Relaxed structures: Ge3Si11

One point defect at a time was put into Ge3Si11: Si vacancy (site 2 of 11); Si vacancy (site 3 of 11); Si-on-Ge antisite (site 3 of 3). The perfect cell has 28 atoms. Its lattice was held, and the atoms relaxed.

Ge3Si11 (Cm), relaxed in PBEsol (GPAW):
{"group": "Cm", "cell": {"a": 16.91, "b": 3.885, "c": 9.5, "beta": 111.97}, "sites": [["Ge", "2a", 0.0716, 0.5, 0.2135], ["Ge", "2a", 0.3558, 0.5, 0.0668], ["Ge", "2a", 0.3585, 0.5, 0.3267], ["Si", "2a", 0.0034, 0, 0.5054], ["Si", "2a", 0.0725, 0.5, 0.4678], ["Si", "2a", 0.1419, 0, 0.9278], ["Si", "2a", 0.145, 0, 0.1779], ["Si", "2a", 0.2108, 0.5, 0.8889], ["Si", "2a", 0.2144, 0.5, 0.6435], ["Si", "2a", 0.2847, 0, 0.3606], ["Si", "2a", 0.285, 0, 0.6087], ["Si", "2a", 0.4281, 0, 0.0295], ["Si", "2a", 0.4281, 0, 0.7821], ["Si", "2a", 0.4998, 0.5, 0.7508]]}

A neutral Si vacancy (site 2 of 11) in Ge3Si11 (Cm), 28-atom cell, relaxed in PBEsol (GPAW):
27
Lattice="0 -7.7697 0 8.4552 -1.9424 0.0031 -3.5568 -3.8848 8.8093" pbc="T T T"
Si 5.804 -1.943 0.625
Si 4.709 -7.613 0.835
Si 4.764 -4.048 0.964
Si 0.348 -5.728 1.89
Si 0.396 -1.95 1.933
Si 7.34 -5.749 2.122
Si -0.876 -7.731 2.182
Si 3.591 -7.711 3.002
Si 3.608 -3.888 3.066
Si 2.293 -9.699 3.406
Si 2.224 -5.784 3.399
Si 6.619 -9.702 4.354
Si 6.549 -5.828 4.375
Si 5.251 -7.798 4.716
Si 5.288 -3.852 4.722
Si 1.389 -5.834 5.614
Si 1.408 -9.713 5.658
Ge 0.006 -7.776 5.924
Ge 0.001 -3.883 5.887
Ge 4.386 -11.615 6.987
Ge 4.382 -7.904 7.026
Si 3.115 -5.867 7.247
Si 2.862 -9.793 7.572
Ge -0.84 -11.655 8.229
Ge -0.753 -7.825 8.272
Si -2.23 -9.708 8.551
Si -2.181 -5.876 8.583

A neutral Si vacancy (site 3 of 11) in Ge3Si11 (Cm), 28-atom cell, relaxed in PBEsol (GPAW):
27
Lattice="0 -7.7697 0 8.4552 -1.9424 0.0031 -3.5568 -3.8848 8.8093" pbc="T T T"
Si 5.74 -5.819 0.722
Si 5.692 -1.946 0.712
Si 4.417 -7.749 1.09
Si 4.381 -3.902 1.075
Si 0.424 -5.829 2.006
Si 0.418 -1.939 2.005
Si 7.528 -9.71 2.262
Si -0.916 -3.885 2.275
Si 3.489 -7.726 3.282
Si 3.518 -3.925 3.296
Si 2.236 -9.714 3.555
Si 2.114 -5.819 3.693
Si -1.778 -7.744 4.483
Si -1.74 -3.927 4.491
Si 5.32 -7.762 4.784
Si 5.382 -3.903 4.81
Si 1.323 -9.714 5.728
Ge 0.216 -7.558 5.968
Ge 0.252 -4.114 5.973
Ge 4.329 -11.716 6.998
Ge 4.322 -7.7 6.99
Si 2.758 -5.821 7.194
Si 3.048 -9.706 7.322
Ge -0.868 -11.679 8.223
Ge -0.939 -7.745 8.203
Si -2.263 -9.745 8.577
Si -2.305 -5.791 8.608

A neutral Si-on-Ge antisite (site 3 of 3) in Ge3Si11 (Cm), 28-atom cell, relaxed in PBEsol (GPAW):
28
Lattice="0 -7.7697 0 8.4552 -1.9424 0.0031 -3.5568 -3.8848 8.8093" pbc="T T T"
Si 5.795 -5.823 0.629
Si 5.803 -1.947 0.633
Si 4.499 -7.773 0.975
Si 4.489 -3.881 0.978
Si 0.437 -5.826 1.918
Si 0.431 -1.943 1.915
Si -0.889 -7.767 2.201
Si 7.563 -5.83 2.202
Si 3.569 -7.769 3.145
Si 3.562 -3.886 3.143
Si 2.244 -9.711 3.44
Si 2.244 -5.829 3.446
Si 6.632 -9.707 4.369
Si 6.64 -5.832 4.373
Si 5.323 -7.768 4.729
Si 5.339 -3.886 4.693
Si 1.376 -9.706 5.632
Si 1.376 -5.833 5.636
Ge -0.001 -7.77 5.933
Ge 0.012 -3.885 5.939
Ge 4.448 -11.655 6.931
Si 4.445 -7.769 6.931
Si 3.101 -9.685 7.237
Si 3.101 -5.854 7.239
Ge -0.888 -11.661 8.223
Ge -0.89 -7.763 8.219
Si -2.236 -9.712 8.549
Si -2.271 -5.827 8.527
